Relaxed structures: Ba3Ti2O6

Films of Ba3Ti2O6 with (101) faces were cut to different thicknesses. Each has the bulk's composition, and bare surfaces. Indices refer to the conventional cell of the ordered crystal (I4/mmm). The in-plane lattice was held at the bulk's, and all atoms relaxed.

The (101) surface of Ba3Ti2O6 (I4/mmm), 3.9 Å film, relaxed in r2SCAN:
11
Lattice="3.9873 0 0 -1.9936 11.041 0 0 0 16.1803" pbc="T T F"
O 0 1.709 6.682
Ti 1.994 1.936 6.942
Ba 1.994 6.248 7.069
O 1.994 3.71 7.457
O 0 8.394 7.635
Ba 1.994 10.306 8.09
O 1.994 1.177 8.545
O 0 5.861 8.724
Ba 0 3.322 9.111
Ti 0 7.635 9.239
O 1.994 7.861 9.498

The (101) surface of Ba3Ti2O6 (I4/mmm), 3.9 Å film, relaxed in PBEsol:
11
Lattice="3.9665 0 0 -1.9833 10.8717 0 0 0 16.1803" pbc="T T F"
O 0 1.657 6.692
Ti 1.983 1.879 6.952
Ba 1.983 6.171 7.12
O 1.983 3.659 7.443
O 0 8.248 7.594
Ba 1.983 10.148 8.09
O 1.983 1.176 8.587
O 0 5.765 8.737
Ba 0 3.253 9.061
Ti 0 7.545 9.229
O 1.983 7.768 9.488

The (101) surface of Ba3Ti2O6 (I4/mmm), 7.8 Å film, relaxed in r2SCAN:
22
Lattice="3.9873 0 0 -1.9936 11.041 0 0 0 20.0804" pbc="T T F"
O 0 1.713 6.453
Ti 1.994 2.057 6.684
O 1.994 3.782 7.136
Ba 1.994 6.485 7.346
O 0 8.357 7.762
Ba 1.994 10.368 8.071
O 1.994 1.25 8.391
Ba 0 3.215 8.928
O 0 5.932 9.206
Ti 0 7.891 9.569
O 1.994 7.98 9.661
O 0 0.856 10.419
Ti 1.994 0.945 10.512
O 1.994 2.904 10.874
Ba 1.994 5.621 11.152
O 0 7.586 11.69
Ba 1.994 9.509 12.009
O 1.994 0.479 12.318
Ba 0 2.351 12.734
O 0 5.054 12.945
Ti 0 6.779 13.397
O 1.994 7.123 13.627

The (101) surface of Ba3Ti2O6 (I4/mmm), 7.8 Å film, relaxed in PBEsol:
22
Lattice="3.9665 0 0 -1.9833 10.8717 0 0 0 20.0804" pbc="T T F"
O 0 1.654 6.461
Ti 1.983 2.003 6.694
O 1.983 3.731 7.133
Ba 1.983 6.4 7.423
O 0 8.217 7.747
Ba 1.983 10.208 8.094
O 1.983 1.216 8.413
Ba 0 3.16 8.915
O 0 5.823 9.229
Ti 0 7.774 9.593
O 1.983 7.872 9.659
O 0 0.829 10.422
Ti 1.983 0.926 10.488
O 1.983 2.878 10.851
Ba 1.983 5.54 11.166
O 0 7.484 11.667
Ba 1.983 9.364 11.987
O 1.983 0.483 12.333
Ba 0 2.3 12.658
O 0 4.969 12.948
Ti 0 6.697 13.387
O 1.983 7.046 13.619

The (101) surface of Ba3Ti2O6 (I4/mmm), 11.7 Å film, relaxed in r2SCAN:
33
Lattice="3.9873 0 0 -1.9936 11.041 0 0 0 23.9806" pbc="T T F"
O 0 1.692 6.415
Ti 1.994 2.046 6.664
O 1.994 3.777 7.083
Ba 1.994 6.497 7.348
O 0 8.313 7.735
Ba 1.994 10.369 8.067
O 1.994 1.278 8.38
Ba 0 3.243 8.897
O 0 5.923 9.225
Ti 0 7.868 9.571
O 1.994 7.968 9.627
O 0 0.851 10.391
Ti 1.994 1.011 10.464
O 1.994 2.929 10.778
Ba 1.994 5.708 11.243
O 0 7.601 11.627
Ba 1.994 9.571 11.99
O 1.994 0.5 12.354
Ba 0 2.393 12.738
O 0 5.172 13.203
Ti 0 7.09 13.516
O 1.994 7.25 13.59
O 0 0.133 14.354
Ti 1.994 0.233 14.409
O 1.994 2.178 14.755
Ba 1.994 4.858 15.083
O 0 6.823 15.6
Ba 1.994 8.773 15.914
O 0 10.829 16.246
Ba 0 1.604 16.633
O 0 4.324 16.898
Ti 0 6.055 17.316
O 1.994 6.409 17.565

The (101) surface of Ba3Ti2O6 (I4/mmm), 11.7 Å film, relaxed in PBEsol:
33
Lattice="3.9665 0 0 -1.9833 10.8717 0 0 0 23.9806" pbc="T T F"
O 0 1.644 6.44
Ti 1.983 1.998 6.693
O 1.983 3.73 7.11
Ba 1.983 6.409 7.424
O 0 8.194 7.744
Ba 1.983 10.215 8.095
O 1.983 1.246 8.413
Ba 0 3.189 8.908
O 0 5.822 9.249
Ti 0 7.755 9.606
O 1.983 7.861 9.645
O 0 0.825 10.399
Ti 1.983 0.995 10.463
O 1.983 2.898 10.786
Ba 1.983 5.623 11.259
O 0 7.498 11.622
Ba 1.983 9.424 11.99
O 1.983 0.478 12.359
Ba 0 2.353 12.722
O 0 5.079 13.195
Ti 0 6.981 13.518
O 1.983 7.152 13.581
O 0 0.115 14.335
Ti 1.983 0.221 14.375
O 1.983 2.155 14.731
Ba 1.983 4.788 15.073
O 0 6.731 15.568
Ba 1.983 8.634 15.885
O 0 10.654 16.236
Ba 0 1.568 16.557
O 0 4.247 16.87
Ti 0 5.978 17.288
O 1.983 6.332 17.54
